Relaxed structures: Ga6P5As

One point defect at a time was put into Ga6P5As: As-on-P antisite (site 2 of 5); Ga-on-P antisite (site 3 of 5); Ga vacancy (site 6 of 6). The perfect cell has 36 atoms. Its lattice was held, and the atoms relaxed.

A neutral As-on-P antisite (site 2 of 5) in Ga6P5As (P3m1), 36-atom cell, relaxed in PBEsol (VASP):
{"group": "P31m", "cell": {"a": 6.702, "c": 18.96}, "sites": [["As", "1a", 0, 0, 0.2918], ["As", "1a", 0, 0, 0.7914], ["As", "2b", "1/3", "2/3", 0.7913], ["Ga", "1a", 0, 0, 0.1641], ["Ga", "1a", 0, 0, 0.6629], ["Ga", "2b", "1/3", "2/3", 0.1672], ["Ga", "2b", "1/3", "2/3", 0.6625], ["Ga", "3c", 0, 0.3333, 0.8376], ["Ga", "3c", 0, 0.3421, 0.3339], ["Ga", "3c", 0, 0.6656, 0.0017], ["Ga", "3c", 0, 0.6671, 0.4982], ["P", "2b", "1/3", "2/3", 0.2915], ["P", "3c", 0, 0.3327, 0.9612], ["P", "3c", 0, 0.3344, 0.4577], ["P", "3c", 0, 0.6654, 0.1257], ["P", "3c", 0, 0.6671, 0.6223]]}

A neutral Ga-on-P antisite (site 3 of 5) in Ga6P5As (P3m1), 36-atom cell, spin-polarized, relaxed in PBEsol (VASP):
{"group": "P31m", "cell": {"a": 6.702, "c": 18.96}, "sites": [["As", "3c", 0, 0.6673, 0.7922], ["Ga", "1a", 0, 0, 0.3279], ["Ga", "1a", 0, 0, 0.455], ["Ga", "1a", 0, 0, 0.8386], ["Ga", "2b", "1/3", "2/3", 0.3323], ["Ga", "2b", "1/3", "2/3", 0.8381], ["Ga", "3c", 0, 0.3332, 0.0022], ["Ga", "3c", 0, 0.3393, 0.499], ["Ga", "3c", 0, 0.6648, 0.1663], ["Ga", "3c", 0, 0.6683, 0.6634], ["P", "1a", 0, 0, 0.962], ["P", "2b", "1/3", "2/3", 0.4571], ["P", "2b", "1/3", "2/3", 0.9619], ["P", "3c", 0, 0.3318, 0.126], ["P", "3c", 0, 0.3354, 0.6233], ["P", "3c", 0, 0.6648, 0.2902]]}

A neutral Ga vacancy (site 6 of 6) in Ga6P5As (P3m1), 36-atom cell, relaxed in PBEsol (VASP):
{"group": "P31m", "cell": {"a": 6.702, "c": 18.96}, "sites": [["As", "3c", 0, 0.719, 0.7974], ["Ga", "1a", 0, 0, 0.3328], ["Ga", "2b", "1/3", "2/3", 0.3324], ["Ga", "2b", "1/3", "2/3", 0.8346], ["Ga", "3c", 0, 0.3251, 0.9976], ["Ga", "3c", 0, 0.3346, 0.4998], ["Ga", "3c", 0, 0.6668, 0.1652], ["Ga", "3c", 0, 0.6698, 0.6675], ["P", "1a", 0, 0, 0.4585], ["P", "1a", 0, 0, 0.9502], ["P", "2b", "1/3", "2/3", 0.4576], ["P", "2b", "1/3", "2/3", 0.9598], ["P", "3c", 0, 0.3322, 0.124], ["P", "3c", 0, 0.3349, 0.6249], ["P", "3c", 0, 0.6666, 0.2909]]}
